Relaxed structures: Mg2CrMn3S8

One point defect at a time was put into Mg2CrMn3S8: Cr-on-Mg antisite; S vacancy (next to 1 Cr, 1 Mg and 2 Mn); Mn vacancy. The perfect cell has 28 atoms. Its lattice was held, and the atoms relaxed.

Mg2CrMn3S8 (R-3m), spin-polarized, relaxed in PBEsol:
{"group": "R-3m", "cell": {"a": 6.965, "c": 17.313}, "sites": [["Cr", "3a", 0, 0, 0], ["Mg", "6c", 0, 0, 0.3737], ["Mn", "9d", 0, 0.5, 0.5], ["S", "6c", 0, 0, 0.2345], ["S", "18h", 0.0373, 0.5187, 0.7567]]}

A neutral Cr-on-Mg antisite in Mg2CrMn3S8 (R-3m), 28-atom cell, spin-polarized, relaxed in PBEsol:
28
Lattice="3.4824 6.0316 0 3.4824 -6.0316 0 0 -4.0211 -11.542" pbc="T T T"
Mg 3.482 -6.032 -10.829
S 3.482 -8.276 -9.975
S 1.539 -4.91 -9.975
S 5.426 -4.91 -9.975
S 3.482 -2.011 -9.797
Mn 1.696 -3.042 -8.623
Mn 5.269 -3.042 -8.623
Mn 3.482 0.053 -8.623
S 3.482 -3.81 -7.34
S 1.924 -1.111 -7.34
S 5.04 -1.111 -7.34
S 3.482 2.011 -7.326
Mg 3.482 -6.032 -6.437
Cr 3.482 -2.011 -5.799
Cr 3.482 2.011 -5.04
S 1.88 -2.936 -4.293
S 5.085 -2.936 -4.293
S 3.482 -0.16 -4.293
S 3.482 -6.032 -4.045
Mn 3.482 -3.98 -2.921
Mn 1.777 -1.026 -2.921
Mn 5.188 -1.026 -2.921
S 3.482 -2.011 -1.712
S 1.558 0.899 -1.564
S 5.407 0.899 -1.564
S 3.482 4.233 -1.564
Mg 3.482 2.011 -0.662
Cr 3.482 -6.032 -0.021

A neutral S vacancy (next to 1 Cr, 1 Mg and 2 Mn) in Mg2CrMn3S8 (R-3m), 28-atom cell, spin-polarized, relaxed in PBEsol:
27
Lattice="3.4824 6.0316 0 3.4824 -6.0316 0 0 -4.0211 -11.542" pbc="T T T"
Mg 3.488 -6.035 -10.904
S 3.502 -8.282 -9.998
S 5.441 -4.924 -9.998
S 1.571 -4.928 -9.946
S 3.473 -2.005 -9.757
Mn 5.274 -3.045 -8.655
Mn 1.693 -3.033 -8.609
Mn 3.474 0.05 -8.609
S 1.898 -1.096 -7.361
S 3.503 -3.786 -7.332
S 5.03 -1.14 -7.332
S 3.448 2.031 -7.344
Mg 3.442 -6.008 -6.491
Cr 3.401 -1.963 -5.859
Mg 3.033 2.27 -4.829
S 1.92 -2.943 -4.316
S 3.509 -0.192 -4.316
S 3.601 -6.1 -4.118
Mn 3.458 -4.087 -2.927
Mn 1.861 -1.074 -2.934
Mn 5.269 -0.951 -2.927
S 3.602 -2.079 -1.798
S 1.626 0.843 -1.6
S 3.565 4.202 -1.6
S 5.393 0.908 -1.422
Mg 3.465 2.021 -0.611
Cr 0.055 -0.032 -0.01

A neutral Mn vacancy in Mg2CrMn3S8 (R-3m), 28-atom cell, spin-polarized, relaxed in PBEsol:
{"group": "C2/m", "cell": {"a": 12.063, "b": 6.965, "c": 12.222, "beta": 109.21}, "sites": [["Cr", "4i", 0.2477, 0.5, 0.7502], ["Mg", "4i", 0.0703, 0.5, 0.1887], ["Mg", "4i", 0.0723, 0, 0.7027], ["Mn", "2d", 0, 0.5, 0.5], ["Mn", "4e", 0.25, 0.25, 0], ["Mn", "4f", 0.25, 0.25, 0.5], ["S", "4i", 0.1273, 0, 0.9071], ["S", "4i", 0.1324, 0.5, 0.398], ["S", "4i", 0.1421, 0.5, 0.8849], ["S", "4i", 0.1447, 0, 0.3826], ["S", "8j", 0.1287, 0.2759, 0.6134], ["S", "8j", 0.1455, 0.2282, 0.1262]]}
